NbPd4 (I4/m)

The starting structure is a calculated one from the Alexandria database (agm002377223).

Method
VASP relaxed the cell in r2SCAN, with PBE PAW potentials (Nb_sv, Pd), a 450 eV cutoff, Gaussian smearing of 0.1 eV. That geometry also served for the hybrid HSE06 (VASP). A copy was also relaxed with PBEsol (VASP) and the machine-learned potential PET-OMAD-S.

Computing times, on virtual CPUs of a shared Intel Xeon server
Method | k-points | One run
r2SCAN (VASP) | 11×11×11 | not given
r2SCAN (GPAW) | 11×11×11 | 8.3 min on 8 CPUs
PBEsol (VASP) | 11×11×11 | not given
TPSS (Quantum ESPRESSO) | 11×11×11 | not given
HSE06 (VASP) | 10×10×10 | not given
PET-OMAD-S | n/a | under 1 s on 1 CPU
PBEsol+DMFT (w2dynamics) | 12×12×12 | not given
One run is the wall time to compute the 5-atom cell from scratch, at fixed geometry with those k-points, plus any analysis of its bands, orbitals and charges, which differs between methods. HSE06 (VASP) takes its exact exchange from every second k-point along each axis. DMFT's k-points and times are for primitive cells, which can have fewer atoms, and one run covers its bands and all the iterations of its loop.

HSE06 tends to make a metal's bands too wide and its moments too large, so a GGA is often nearer to measurement. The density of states is a broadened average over interpolated bands, and can be 20% or more from the value at the Fermi level itself.

Structure
The crystal is tetragonal (I4/m). Its primitive cell in fractional coordinates:
a, b, c = 4.853, 4.853, 4.853 Å; α, β, γ = 99.06°, 99.06°, 133.23°
Nb 0 0 0
Pd 0.2034 0.3999 0.6034
Pd 0.7966 0.6001 0.3966
Pd 0.6001 0.2034 0.8035
Pd 0.3999 0.7966 0.1965

Properties
Property | r2SCAN | HSE06 | PBEsol | PET-OMAD-S
Formation energy (eV/atom) | −0.374 | n/a | −0.383 | −0.413
Volume per atom (Å³) | 15.29 | n/a | 14.90 | 14.93
Bulk modulus (GPa) | n/a | n/a | n/a | 203
Density of states within 0.4 eV of E_F (states/eV per atom) | 0.73 | 0.52 | 0.79 | n/a

It has no band gap in r2SCAN, and the states at the Fermi level are mainly Pd d and Nb d. It has none in HSE06 either. Dynamical mean-field theory (PBEsol+DMFT in w2dynamics; U = 3 eV and J = 0.48 eV on Nb d; U = 5.1 eV and J = 0.7 eV on Pd d) describes the paramagnet at 600 K. Such results depend on U and J. The paramagnet is a Fermi liquid. It has a mass enhancement of 1.1 and no large unscreened d moment.

Stability
At 0 K, PET-OMAD-S finds no imaginary vibration in a supercell of 40 atoms.